Relaxed structures: In2Al5P2As5

One point defect at a time was put into In2Al5P2As5: Al vacancy (site 1 of 5); P-on-As antisite (site 3 of 5); P-on-In antisite (next to 4 As). The perfect cell has 42 atoms. Its lattice was held, and the atoms relaxed.

In2Al5P2As5 (Cm), relaxed in r2SCAN:
{"group": "Cm", "cell": {"a": 17.644, "b": 4.051, "c": 9.948, "beta": 111.86}, "sites": [["Al", "2a", 0.0725, 0.5, 0.7214], ["Al", "2a", 0.1479, 0, 0.4357], ["Al", "2a", 0.2782, 0, 0.849], ["Al", "2a", 0.3643, 0.5, 0.5847], ["Al", "2a", 0.4937, 0.5, 0.9842], ["As", "2a", 0.0825, 0.5, 0.4811], ["As", "2a", 0.1292, 0, 0.1783], ["As", "2a", 0.2905, 0, 0.6101], ["As", "2a", 0.3576, 0.5, 0.3353], ["As", "2a", 0.4221, 0, 0.0141], ["In", "2a", 0.2105, 0.5, 0.138], ["In", "2a", 0.4344, 0, 0.2853], ["P", "2a", 0.0043, 0, 0.7512], ["P", "2a", 0.2123, 0.5, 0.8818]]}

A neutral Al vacancy (site 1 of 5) in In2Al5P2As5 (Cm), 42-atom cell, relaxed in r2SCAN:
41
Lattice="-3.7094 0 9.2304 -8.8218 -6.0764 -0.0048 8.8218 -6.0764 0.0048" pbc="T T T"
Al 0.032 -8.116 0.14
Al 0.032 -4.037 0.14
P 4.631 -8.109 1.076
P -4.216 -6.076 1.082
P 4.631 -4.044 1.076
Al -5.531 -8.09 1.347
Al -5.531 -4.063 1.347
Al 3.368 -6.076 1.396
P -1.011 -8.099 2.298
P 7.814 -6.076 2.268
P -1.011 -4.054 2.298
Al -2.296 -10.159 2.553
Al -2.326 -6.076 2.559
Al -2.296 -1.994 2.553
As -6.584 -8.095 3.581
As 2.276 -6.076 3.616
As -6.584 -4.058 3.581
Al 0.854 -8.1 3.83
Al -8.019 -6.076 3.774
Al 0.854 -4.053 3.83
As -3.369 -10.125 4.791
As -3.381 -6.076 4.785
As -3.369 -2.028 4.791
Al -4.709 -8.105 5.191
Al -4.709 -4.048 5.191
Al 4.125 -6.076 5.289
As -8.815 -6.076 6.106
As 0.101 -8.083 6.166
As 0.101 -4.07 6.166
In -1.511 -10.109 6.642
In -1.488 -6.076 6.596
In -1.511 -2.044 6.642
As -5.344 -8.087 7.571
As -5.344 -4.065 7.571
As 3.802 -6.076 7.756
In -6.971 -6.076 7.941
In 2.015 -8.01 7.984
In 2.015 -4.143 7.984
As -2.399 -10.189 9.083
As -2.28 -6.076 9.095
As -2.399 -1.964 9.083

A neutral P-on-As antisite (site 3 of 5) in In2Al5P2As5 (Cm), 42-atom cell, relaxed in r2SCAN:
42
Lattice="-3.7094 0 9.2304 -8.8218 -6.0764 -0.0048 8.8218 -6.0764 0.0048" pbc="T T T"
Al 0.087 -8.053 0.143
Al -8.77 -6.076 0.134
Al 0.087 -4.1 0.143
P 4.622 -8.094 1.085
P -4.185 -6.076 1.099
P 4.622 -4.059 1.085
Al -5.472 -8.103 1.391
Al 3.302 -6.076 1.356
Al -5.472 -4.049 1.391
P -0.994 -8.097 2.286
P 7.822 -6.076 2.295
P -0.994 -4.056 2.286
Al -2.319 -10.128 2.558
Al -2.309 -6.076 2.581
Al -2.319 -2.025 2.558
As -6.575 -8.105 3.601
As 2.243 -6.076 3.586
As -6.575 -4.048 3.601
Al 0.844 -8.098 3.842
Al -7.97 -6.076 3.83
Al 0.844 -4.055 3.842
As -3.378 -10.123 4.782
As -3.368 -6.076 4.809
As -3.378 -2.029 4.782
Al -4.702 -8.098 5.209
Al 4.121 -6.076 5.194
Al -4.702 -4.055 5.209
As -8.774 -6.076 6.135
As 0.043 -8.094 6.152
As 0.043 -4.059 6.152
In -1.493 -10.127 6.598
In -1.493 -2.025 6.598
In -1.504 -6.076 6.656
As -5.312 -8.093 7.591
As 3.497 -6.076 7.575
As -5.312 -4.06 7.591
In 1.923 -8.109 7.962
In -6.911 -6.076 7.961
In 1.923 -4.044 7.962
As -2.287 -10.115 9.101
P -2.287 -6.076 9.104
As -2.287 -2.038 9.101

A neutral P-on-In antisite (next to 4 As) in In2Al5P2As5 (Cm), 42-atom cell, relaxed in r2SCAN:
42
Lattice="-3.7094 0 9.2304 -8.8218 -6.0764 -0.0048 8.8218 -6.0764 0.0048" pbc="T T T"
Al 0.06 -8.078 0.152
Al -8.754 -6.076 0.156
Al 0.06 -4.075 0.152
P 4.626 -8.095 1.102
P -4.182 -6.076 1.085
P 4.626 -4.058 1.102
Al -5.467 -8.102 1.399
Al 3.321 -6.076 1.421
Al -5.467 -4.051 1.399
P -1.001 -8.122 2.286
P 7.83 -6.076 2.308
P -1.001 -4.031 2.286
Al -2.281 -6.076 2.52
Al -2.317 -10.135 2.571
Al -2.317 -2.018 2.571
As -6.556 -8.094 3.622
As 2.28 -6.076 3.642
As -6.556 -4.059 3.622
Al 0.864 -8.082 3.799
Al -7.969 -6.076 3.842
Al 0.864 -4.07 3.799
As -3.38 -10.135 4.792
As -3.264 -6.076 4.757
As -3.38 -2.018 4.792
Al -4.66 -8.091 5.221
Al -4.66 -4.062 5.221
Al 4.124 -6.076 5.253
As -0.026 -7.96 6.09
As -8.798 -6.076 6.14
As -0.026 -4.192 6.09
P -1.462 -6.076 6.484
In -1.505 -10.081 6.605
In -1.505 -2.072 6.605
As -5.351 -8.121 7.58
As 3.497 -6.076 7.617
As -5.351 -4.031 7.58
In -6.914 -6.076 7.945
In 1.87 -8.068 7.956
In 1.87 -4.085 7.956
As -2.283 -10.117 9.11
As -2.283 -2.036 9.11
As -2.295 -6.076 9.177
